Relaxed structures: FeNiB2

The amount of S in FeNiB2 was varied, by putting it in place of one B atom (site 1 of 2) in cells of 32, 16 and 8 atoms. In each cell the atoms and the lattice relaxed.

FeNiB2 (Pmc21), relaxed in r2SCAN (VASP):
{"group": "Pmc2_1", "cell": {"a": 3.039, "b": 3.901, "c": 5.209}, "sites": [["B", "2a", 0, 0.3787, 0.5327], ["B", "2b", 0.5, 0.1312, 0.4693], ["Fe", "2b", 0.5, 0.3797, 0.8223], ["Ni", "2a", 0, 0.125, 0.1757]]}

S substituting for B (site 1 of 2) in FeNiB2 (Pmc21), 6.25% S, spin-polarized, relaxed in PBE (VASP):
32
Lattice="0 5.4224 -3.958 0 5.4093 3.9398 6.0987 -0.0066 3.9489" pbc="T T T"
B 0 5.576 -2.45
B 0 2.932 -1.5
Fe 1.539 4.446 -1.472
B 0 8.272 -1.485
B 1.528 2.56 -0.538
Ni 0 6.383 -0.544
Ni 3.086 6.388 -0.529
B 1.531 7.958 -0.549
Ni 0 1.005 -0.419
B 1.653 5.214 0.434
Ni 0 3.61 0.465
Ni 3.064 3.649 0.495
Ni 0 9.085 0.488
B 4.573 5.255 0.554
Fe 1.538 7.18 1.445
Fe 1.53 1.755 1.484
S 0 5.611 1.543
B 3.064 5.597 1.473
Fe 4.569 7.171 1.475
B 3.046 8.283 2.447
B 3.053 2.867 2.456
Fe 1.558 4.412 2.487
Fe 4.56 4.44 2.477
Fe 4.541 9.828 2.478
B 4.571 2.554 3.411
Ni 3.013 6.382 3.42
B 4.568 7.951 3.4
Ni 3.035 3.643 4.444
B 4.445 5.208 4.383
B 1.526 5.248 4.503
B 3.035 5.59 5.422
Fe 4.561 7.174 5.394

S substituting for B (site 1 of 2) in FeNiB2 (Pmc21), 25% S, spin-polarized, relaxed in PBE (VASP):
8
Lattice="2.955 0 0 0 0.3071 -3.8837 0 6.9233 -0.4112" pbc="T T T"
Ni 0 4.725 -3.522
B 1.477 6.337 -3.406
S 0 0.772 -2.884
Fe 1.477 2.791 -2.681
B 0 3.864 -1.649
Fe 1.477 5.309 -1.515
Ni 0 1.817 -0.83
B 1.477 3.307 -0.694

S substituting for B (site 1 of 2) in FeNiB2 (Pmc21), 25% S, spin-polarized, relaxed in r2SCAN (VASP) (doubtful):
8
Lattice="2.9418 0 0 0 0.325 -3.8853 0 6.9802 -0.4387" pbc="T T T"
Ni 0 4.783 -3.54
B 1.471 6.419 -3.423
S 0 0.783 -2.899
Fe 1.471 2.828 -2.71
B 0 3.871 -1.646
Fe 1.471 5.358 -1.546
Ni 0 1.845 -0.823
B 1.471 3.334 -0.708
